Nb3Mo3Al2 (Pmm2)

The starting structure is that of Mo3Al (Pm-3n), with 1/2 of the Mo replaced by Nb in one ordered arrangement.

Method
We optimised the atoms and lattice with plane-wave PBEsol in VASP, keeping the symmetry. For comparison we relaxed it with the machine-learned potential MACE-MPA-0.

Computing times, on virtual CPUs of a shared server
Method | k-points | One run
PBEsol (VASP) | 7×7×7 | 4.1 min on 1 CPU
SCAN (VASP) | 7×7×7 | 3.6 min on 4 CPUs
MACE-MPA-0 | n/a | under 1 s on 1 CPU
One run is the wall time to compute the 8-atom cell from scratch, at fixed geometry with those k-points, plus any analysis of its bands, orbitals and charges, which differs between methods.

The density of states is a broadened average over interpolated bands, and can be 20% or more from the value at the Fermi level itself. The orbitals' densities at the program's own Fermi level add up to more than the PBEsol density of states. Two such values in three are over 10% too low, and some by half.

Properties
Property | Method and value
Formation energy (eV/atom) | PBEsol gives −0.222, MACE-MPA-0 gives −0.223
Bulk modulus (GPa) | PBEsol gives 204, MACE-MPA-0 gives 176
Density of states within 0.4 eV of E_F (states/eV per atom) | PBEsol gives 0.82
Shear modulus (GPa) | PBEsol gives 94, MACE-MPA-0 gives 77

Stability
At 0 K, PBEsol finds no imaginary vibration at the zone centre.

Structure
The crystal is orthorhombic (Pmm2). Its primitive cell in JSON:
{"lattice_angstrom": [[5.032, 0.0, 0.0], [0.0, 5.0303, 0.0], [0.0, 0.0, 5.0259]], "species": ["Al", "Al", "Nb", "Nb", "Nb", "Mo", "Mo", "Mo"], "fractional": [[0.0, 0.0, 0.0037], [0.5, 0.5, 0.498], [0.0, 0.5, 0.7476], [0.5, 0.2476, 0.0008], [0.5, 0.7524, 0.0008], [0.0, 0.5, 0.251], [0.7494, 0.0, 0.4991], [0.2506, 0.0, 0.4991]]}